Crystal record: La2Ni17B3 (R-3m)

The starting structure is that of Tb2Fe17C3 (R-3m), with Fe replaced by Ni, C replaced by B, and Tb replaced by La.

Method
VASP relaxed the atoms and the lattice in PBE, with PBE PAW potentials (B, Ni_pv, La), a 520 eV cutoff, Gaussian smearing of 0.1 eV and 4×4×4 k-points along the computed cell's own vectors. The spins are collinear and spin–orbit coupling is left out, so no moment has an orbital part. An atom's moment is the part within a sphere round it, so the atoms' moments needn't add up to the cell's.

Computing times, on virtual CPUs of a shared server
Method | k-points | Work | Runs | Total CPU time
PBE (VASP) | 4×4×4 | 1 cell of 22 atoms, relaxed | 2 | 3.3 h
A total includes any relaxation, mostly from another method's geometry, and further runs for band edges, spin states, other properties or references, whose cells and meshes can differ.

The PBE formation energy is against the pure elements, each relaxed by the same method, and has no fitted corrections. In a test on known compounds, such values lay typically 0.05 eV per atom from measured enthalpies, and over 0.18 in one case of ten. It doesn't show whether the crystal is stable against other compounds.

Results
Property | Method and value
Net spin moment of the 22-atom cell | PBE gives 0.01 μB
Formation energy | PBE gives −0.129 eV/atom
Volume | PBE gives 12.30 Å³ per atom

In PBE the state given has no atom with a moment of 0.1 μB or more, and no gap or one of under 0.1 eV. Its spins started with sizes of 1.5 μB on Ni. The crystal was relaxed from a start with parallel spins. No antiparallel start was tried, and one might keep its moments. The relaxation kept the symmetry of the atoms and their starting spins. Any distortions of under 0.02 Å were then averaged out.

Structure
The crystal is trigonal, R-3m (No. 166, hexagonal axes), with a = 8.765 Å, c = 12.207 Å. These and the sites are of the conventional cell, and the computed one has 22 atoms.

Element | Site | Position | Spin moment in PBE (μB)
B | 9e | 0, 1/2, 0 | 0.00
Ni | 9d | 0, 1/2, 1/2 | 0.00
Ni | 18f | 0, 0.2823, 0 | 0.00
Ni | 18h | 0.1609, 0.3218, 0.1780 | 0.00
Ni | 6c | 0, 0, 0.0976 | 0.00
La | 6c | 0, 0, 0.3401 | 0.00